NbMo2SSe5 (Cm)

The starting structure is that of MoSe2 (R3m), with 1/3 of the Mo replaced by Nb and 1/6 of the Se replaced by S in one ordered arrangement.

We optimised the atoms and lattice with plane-wave r2SCAN+D3(BJ) in our DFT code, keeping the symmetry. We then ran the hybrid HSE06+D3(BJ) (our DFT code) on the result. For comparison we relaxed it with rVV10 (our DFT code).

Computing times, on virtual CPUs of a shared Intel Xeon server
Method | k-points | One run
r2SCAN+D3(BJ) (our DFT code) | 9×5×9 | 3.3 min on 8 CPUs
r2SCAN+D3(BJ) (VASP) | 9×5×9 | not given
rVV10 (our DFT code) | 9×5×9 | 3.2 min on 6 CPUs
r2SCAN+rVV10 (our DFT code) | 9×5×9 | 5.3 min on 1 CPU
HSE06+D3(BJ) (our DFT code) | 9×5×9 | 5.6 min on 12 CPUs
One run is the wall time to compute the 9-atom cell from scratch, at fixed geometry with those k-points, plus any analysis of its bands, orbitals and charges, which differs between methods.

The formation energy's elemental references include the S8 molecule. HSE06+D3(BJ) tends to make a metal's bands too wide and its moments too large, so a GGA is often nearer to measurement. The density of states is a broadened average over interpolated bands, and can be 20% or more from the value at the Fermi level itself.

The crystal is monoclinic (Cm). Its primitive cell in extended XYZ format, in Å:
9
Lattice="0 3.346 0 -1.9261 0 6.32 8.6901 -1.673 0.0073" pbc="T T T"
S 2.948 1.673 4.797
Se 1.905 0 1.611
Se -0.014 0 4.659
Se 4.855 1.673 1.694
Se 7.717 0 1.627
Se 5.765 0 4.677
Nb 1.994 0 6.294
Mo 4.825 1.673 6.321
Mo -0.997 1.673 6.293

Method | Formation energy (eV/atom) | Volume per atom (Å³) | Density of states at E_F (states/eV per atom)
r2SCAN+D3(BJ) | −0.880 | 20.42 | 0.34
HSE06+D3(BJ) | n/a | n/a | 0.26
rVV10 | −0.726 | 21.26 | 0.40

It has no band gap in r2SCAN+D3(BJ), and the states at the Fermi level are mainly Mo d and Nb d. It has none in HSE06+D3(BJ) either.